Computed properties of LuPb2VO6 (P4/mmm)

The starting structure is that of PbZrO3 (Pm-3m), with Zr replaced by equal parts of Lu and V in one ordered arrangement.

r2SCAN: meta-GGA DFT (VASP), gave the structure
CHGNet 0.3.0: machine-learned potential, relaxed for itself

Computing times, on virtual CPUs of a shared server
Method | k-points | One run
r2SCAN (VASP) | 8×8×4 | not given
r2SCAN (GPAW) | 8×8×4 | 6.3 min on 8 CPUs
revTPSS (VASP) | 8×8×4 | not given
CHGNet 0.3.0 | n/a | under 1 s on 1 CPU
One run is the wall time to compute the 10-atom cell from scratch, at fixed geometry with those k-points, plus any analysis of its bands, orbitals and charges, which differs between methods.

A machine-learned potential finds that this structure, once disturbed, distorts and gains at least 176 meV per atom. The density of states is a broadened average over interpolated bands, and can be 20% or more from the value at the Fermi level itself.

Formation energy (eV/atom): r2SCAN gives −2.185
Volume per atom (Å³): r2SCAN gives 13.53, CHGNet 0.3.0 gives 13.94
Density of states at E_F (states/eV per atom): r2SCAN gives 0.16

It has no band gap in r2SCAN, and the states at the Fermi level are mainly O p, V d and Lu f.

At 0 K, CHGNet 0.3.0 finds it unstable, with imaginary vibration at the zone centre (down to 304i cm⁻¹).

The crystal is tetragonal (P4/mmm). Its primitive cell in JSON:
{"lattice_angstrom": [[4.1274, 0.0, 0.0], [0.0, 4.1274, 0.0], [0.0, 0.0, 7.9403]], "species": ["O", "O", "O", "O", "O", "O", "V", "Lu", "Pb", "Pb"], "fractional": [[0.0, 0.0, 0.2222], [0.0, 0.5, 0.0], [0.5, 0.0, 0.0], [0.0, 0.0, 0.7778], [0.0, 0.5, 0.5], [0.5, 0.0, 0.5], [0.0, 0.0, 0.0], [0.0, 0.0, 0.5], [0.5, 0.5, 0.2509], [0.5, 0.5, 0.7491]]}